Relaxed structures: Sn4S3SeTe4

In Sn4S3SeTe4, every Sn atom was replaced by Ti, Ge, Zr or Hf. Each began in the structure of Sn4S3SeTe4, and the atoms and the lattice relaxed within its symmetry.

Sn4S3SeTe4 (P3m1), relaxed in rev-vdW-DF2 (VASP):
{"group": "P3m1", "cell": {"a": 3.927, "c": 24.625}, "sites": [["S", "1a", 0, 0, 0.746], ["S", "1b", "1/3", "2/3", 0.136], ["S", "1c", "2/3", "1/3", 0.3789], ["Se", "1a", 0, 0, 0.4848], ["Sn", "1b", "1/3", "2/3", 0.3209], ["Sn", "1b", "1/3", "2/3", 0.8045], ["Sn", "1c", "2/3", "1/3", 0.0773], ["Sn", "1c", "2/3", "1/3", 0.5495], ["Te", "1a", 0, 0, 0.0005], ["Te", "1a", 0, 0, 0.2444], ["Te", "1b", "1/3", "2/3", 0.6262], ["Te", "1c", "2/3", "1/3", 0.881]]}

Sn4S3SeTe4 (P3m1), relaxed in LDA (GPAW):
{"group": "P3m1", "cell": {"a": 3.859, "c": 23.662}, "sites": [["S", "1a", 0, 0, 0.7443], ["S", "1b", "1/3", "2/3", 0.1388], ["S", "1c", "2/3", "1/3", 0.3803], ["Se", "1a", 0, 0, 0.4824], ["Sn", "1b", "1/3", "2/3", 0.3207], ["Sn", "1b", "1/3", "2/3", 0.8044], ["Sn", "1c", "2/3", "1/3", 0.0784], ["Sn", "1c", "2/3", "1/3", 0.5489], ["Te", "1a", 0, 0, 0.2425], ["Te", "1a", 0, 0, 0.9995], ["Te", "1b", "1/3", "2/3", 0.6269], ["Te", "1c", "2/3", "1/3", 0.883]]}

Hf4S3SeTe4 (P3m1), relaxed in rev-vdW-DF2 (VASP):
{"group": "P3m1", "cell": {"a": 3.783, "c": 25.808}, "sites": [["Hf", "1b", "1/3", "2/3", 0.3246], ["Hf", "1b", "1/3", "2/3", 0.7995], ["Hf", "1c", "2/3", "1/3", 0.077], ["Hf", "1c", "2/3", "1/3", 0.552], ["S", "1a", 0, 0, 0.7492], ["S", "1b", "1/3", "2/3", 0.1274], ["S", "1c", "2/3", "1/3", 0.3747], ["Se", "1a", 0, 0, 0.4934], ["Te", "1a", 0, 0, 0.0033], ["Te", "1a", 0, 0, 0.2509], ["Te", "1b", "1/3", "2/3", 0.6249], ["Te", "1c", "2/3", "1/3", 0.8731]]}

Hf4S3SeTe4 (P3m1), relaxed in LDA (GPAW):
{"group": "P3m1", "cell": {"a": 3.702, "c": 25.261}, "sites": [["Hf", "1b", "1/3", "2/3", 0.3241], ["Hf", "1b", "1/3", "2/3", 0.8002], ["Hf", "1c", "2/3", "1/3", 0.0769], ["Hf", "1c", "2/3", "1/3", 0.5519], ["S", "1a", 0, 0, 0.7486], ["S", "1b", "1/3", "2/3", 0.1284], ["S", "1c", "2/3", "1/3", 0.3753], ["Se", "1a", 0, 0, 0.4922], ["Te", "1a", 0, 0, 0.0019], ["Te", "1a", 0, 0, 0.2492], ["Te", "1b", "1/3", "2/3", 0.6263], ["Te", "1c", "2/3", "1/3", 0.875]]}

Ge4S3SeTe4 (P3m1), held on the lattice of Sn4S3SeTe4, relaxed in rev-vdW-DF2 (VASP):
{"group": "P3m1", "cell": {"a": 3.927, "c": 24.622}, "sites": [["Ge", "1b", "1/3", "2/3", 0.3239], ["Ge", "1b", "1/3", "2/3", 0.8], ["Ge", "1c", "2/3", "1/3", 0.0916], ["Ge", "1c", "2/3", "1/3", 0.5307], ["S", "1a", 0, 0, 0.7516], ["S", "1b", "1/3", "2/3", 0.14], ["S", "1c", "2/3", "1/3", 0.378], ["Se", "1a", 0, 0, 0.4697], ["Te", "1a", 0, 0, 0.256], ["Te", "1a", 0, 0, 0.997], ["Te", "1b", "1/3", "2/3", 0.6023], ["Te", "1c", "2/3", "1/3", 0.9093]]}
